Relaxed structures: TaAl

In TaAl, one Al atom in 18 was replaced by Ga or Ge. All runs used one cell of 36 atoms, in which the atoms and the lattice relaxed.

TaAl (I41/amd), relaxed in r2SCAN+SOC:
{"group": "I4_1/amd", "origin": 2, "cell": {"a": 3.929, "c": 8.622}, "sites": [["Al", "4b", 0, 0.25, 0.375], ["Ta", "4a", 0, 0.25, 0.875]]}

TaAl (I41/amd), relaxed in HSE06:
{"group": "I4_1/amd", "origin": 2, "cell": {"a": 3.93, "c": 8.633}, "sites": [["Al", "4b", 0, 0.25, 0.375], ["Ta", "4a", 0, 0.25, 0.875]]}

TaAl (I41/amd), relaxed in HSEsol:
{"group": "I4_1/amd", "origin": 2, "cell": {"a": 3.905, "c": 8.586}, "sites": [["Al", "4b", 0, 0.25, 0.375], ["Ta", "4a", 0, 0.25, 0.875]]}

Ga substituting for Al in TaAl (I41/amd), 1 in 18, relaxed in r2SCAN:
{"group": "I-4m2", "cell": {"a": 11.778, "c": 8.633}, "sites": [["Al", "2c", 0, 0.5, 0.25], ["Al", "8g", 0.167, 0.167, 0.5], ["Al", "8h", 0.1667, 0.3333, 0.75], ["Al", "8i", 0, 0.1672, 0.2524], ["Al", "8i", 0, 0.3332, 0.9999], ["Ga", "2a", 0, 0, 0], ["Ta", "2b", 0, 0, 0.5], ["Ta", "2d", 0, 0.5, 0.75], ["Ta", "8g", 0.166, 0.166, 0], ["Ta", "8h", 0.1669, 0.3331, 0.25], ["Ta", "8i", 0, 0.1664, 0.7497], ["Ta", "8i", 0, 0.3335, 0.5004]]}

Ga substituting for Al in TaAl (I41/amd), 1 in 18, relaxed in PBEsol:
{"group": "I-4m2", "cell": {"a": 11.73, "c": 8.599}, "sites": [["Al", "2c", 0, 0.5, 0.25], ["Al", "8g", 0.167, 0.167, 0.5], ["Al", "8h", 0.1667, 0.3333, 0.75], ["Al", "8i", 0, 0.1672, 0.2521], ["Al", "8i", 0, 0.3332, 0], ["Ga", "2a", 0, 0, 0], ["Ta", "2b", 0, 0, 0.5], ["Ta", "2d", 0, 0.5, 0.75], ["Ta", "8g", 0.1659, 0.1659, 0], ["Ta", "8h", 0.1669, 0.3331, 0.25], ["Ta", "8i", 0, 0.1663, 0.7497], ["Ta", "8i", 0, 0.3334, 0.5003]]}

Ga substituting for Al in TaAl (I41/amd), 1 in 18, relaxed in r2SCAN+SOC:
{"group": "I-4m2", "cell": {"a": 11.777, "c": 8.627}, "sites": [["Al", "2c", 0, 0.5, 0.25], ["Al", "8g", 0.167, 0.167, 0.5], ["Al", "8h", 0.1667, 0.3333, 0.75], ["Al", "8i", 0, 0.1672, 0.2524], ["Al", "8i", 0, 0.3332, 0.9999], ["Ga", "2a", 0, 0, 0], ["Ta", "2b", 0, 0, 0.5], ["Ta", "2d", 0, 0.5, 0.75], ["Ta", "8g", 0.166, 0.166, 0], ["Ta", "8h", 0.1669, 0.3331, 0.25], ["Ta", "8i", 0, 0.1664, 0.7496], ["Ta", "8i", 0, 0.3335, 0.5004]]}

Ga substituting for Al in TaAl (I41/amd), 1 in 18, relaxed in HSE06:
{"group": "I-4m2", "cell": {"a": 11.781, "c": 8.638}, "sites": [["Al", "2c", 0, 0.5, 0.25], ["Al", "8g", 0.1669, 0.1669, 0.5], ["Al", "8h", 0.1667, 0.3333, 0.75], ["Al", "8i", 0, 0.1671, 0.2521], ["Al", "8i", 0, 0.3332, 0.9999], ["Ga", "2a", 0, 0, 0], ["Ta", "2b", 0, 0, 0.5], ["Ta", "2d", 0, 0.5, 0.75], ["Ta", "8g", 0.1662, 0.1662, 0], ["Ta", "8h", 0.1669, 0.3331, 0.25], ["Ta", "8i", 0, 0.1665, 0.7496], ["Ta", "8i", 0, 0.3334, 0.5004]]}

Ga substituting for Al in TaAl (I41/amd), 1 in 18, relaxed in HSEsol:
{"group": "I-4m2", "cell": {"a": 11.707, "c": 8.59}, "sites": [["Al", "2c", 0, 0.5, 0.25], ["Al", "8g", 0.1669, 0.1669, 0.5], ["Al", "8h", 0.1667, 0.3333, 0.75], ["Al", "8i", 0, 0.1671, 0.252], ["Al", "8i", 0, 0.3333, 0.9999], ["Ga", "2a", 0, 0, 0], ["Ta", "2b", 0, 0, 0.5], ["Ta", "2d", 0, 0.5, 0.75], ["Ta", "8g", 0.1661, 0.1661, 0], ["Ta", "8h", 0.1669, 0.3331, 0.25], ["Ta", "8i", 0, 0.1663, 0.7497], ["Ta", "8i", 0, 0.3334, 0.5004]]}

Ge substituting for Al in TaAl (I41/amd), 1 in 18, relaxed in r2SCAN:
{"group": "I-4m2", "cell": {"a": 11.777, "c": 8.631}, "sites": [["Al", "2c", 0, 0.5, 0.25], ["Al", "8g", 0.1673, 0.1673, 0.5], ["Al", "8h", 0.1668, 0.3332, 0.75], ["Al", "8i", 0, 0.1687, 0.2556], ["Al", "8i", 0, 0.3335, 0.9999], ["Ge", "2a", 0, 0, 0], ["Ta", "2b", 0, 0, 0.5], ["Ta", "2d", 0, 0.5, 0.75], ["Ta", "8g", 0.1654, 0.1654, 0], ["Ta", "8h", 0.167, 0.333, 0.25], ["Ta", "8i", 0, 0.1647, 0.7503], ["Ta", "8i", 0, 0.3335, 0.5012]]}

Ge substituting for Al in TaAl (I41/amd), 1 in 18, relaxed in PBEsol:
{"group": "I-4m2", "cell": {"a": 11.732, "c": 8.595}, "sites": [["Al", "2c", 0, 0.5, 0.25], ["Al", "8g", 0.1674, 0.1674, 0.5], ["Al", "8h", 0.1668, 0.3332, 0.75], ["Al", "8i", 0, 0.1687, 0.255], ["Al", "8i", 0, 0.3335, 0], ["Ge", "2a", 0, 0, 0], ["Ta", "2b", 0, 0, 0.5], ["Ta", "2d", 0, 0.5, 0.75], ["Ta", "8g", 0.1653, 0.1653, 0], ["Ta", "8h", 0.1669, 0.3331, 0.25], ["Ta", "8i", 0, 0.1645, 0.7503], ["Ta", "8i", 0, 0.3335, 0.5012]]}

Ge substituting for Al in TaAl (I41/amd), 1 in 18, relaxed in r2SCAN+SOC:
{"group": "I-4m2", "cell": {"a": 11.775, "c": 8.626}, "sites": [["Al", "2c", 0, 0.5, 0.25], ["Al", "8g", 0.1673, 0.1673, 0.5], ["Al", "8h", 0.1668, 0.3332, 0.75], ["Al", "8i", 0, 0.1687, 0.2556], ["Al", "8i", 0, 0.3335, 0.9999], ["Ge", "2a", 0, 0, 0], ["Ta", "2b", 0, 0, 0.5], ["Ta", "2d", 0, 0.5, 0.75], ["Ta", "8g", 0.1654, 0.1654, 0], ["Ta", "8h", 0.1669, 0.3331, 0.25], ["Ta", "8i", 0, 0.1647, 0.7503], ["Ta", "8i", 0, 0.3335, 0.5012]]}

Ge substituting for Al in TaAl (I41/amd), 1 in 18, relaxed in HSE06:
{"group": "I-4m2", "cell": {"a": 11.778, "c": 8.635}, "sites": [["Al", "2c", 0, 0.5, 0.25], ["Al", "8g", 0.1673, 0.1673, 0.5], ["Al", "8h", 0.1667, 0.3333, 0.75], ["Al", "8i", 0, 0.1687, 0.2553], ["Al", "8i", 0, 0.3336, 0.9999], ["Ge", "2a", 0, 0, 0], ["Ta", "2b", 0, 0, 0.5], ["Ta", "2d", 0, 0.5, 0.75], ["Ta", "8g", 0.1656, 0.1656, 0], ["Ta", "8h", 0.167, 0.333, 0.25], ["Ta", "8i", 0, 0.1645, 0.7505], ["Ta", "8i", 0, 0.3333, 0.5014]]}

Ge substituting for Al in TaAl (I41/amd), 1 in 18, relaxed in HSEsol:
{"group": "I-4m2", "cell": {"a": 11.704, "c": 8.588}, "sites": [["Al", "2c", 0, 0.5, 0.25], ["Al", "8g", 0.1673, 0.1673, 0.5], ["Al", "8h", 0.1668, 0.3332, 0.75], ["Al", "8i", 0, 0.1687, 0.2551], ["Al", "8i", 0, 0.3337, 0.9999], ["Ge", "2a", 0, 0, 0], ["Ta", "2b", 0, 0, 0.5], ["Ta", "2d", 0, 0.5, 0.75], ["Ta", "8g", 0.1655, 0.1655, 0], ["Ta", "8h", 0.167, 0.333, 0.25], ["Ta", "8i", 0, 0.1645, 0.7505], ["Ta", "8i", 0, 0.3333, 0.5013]]}
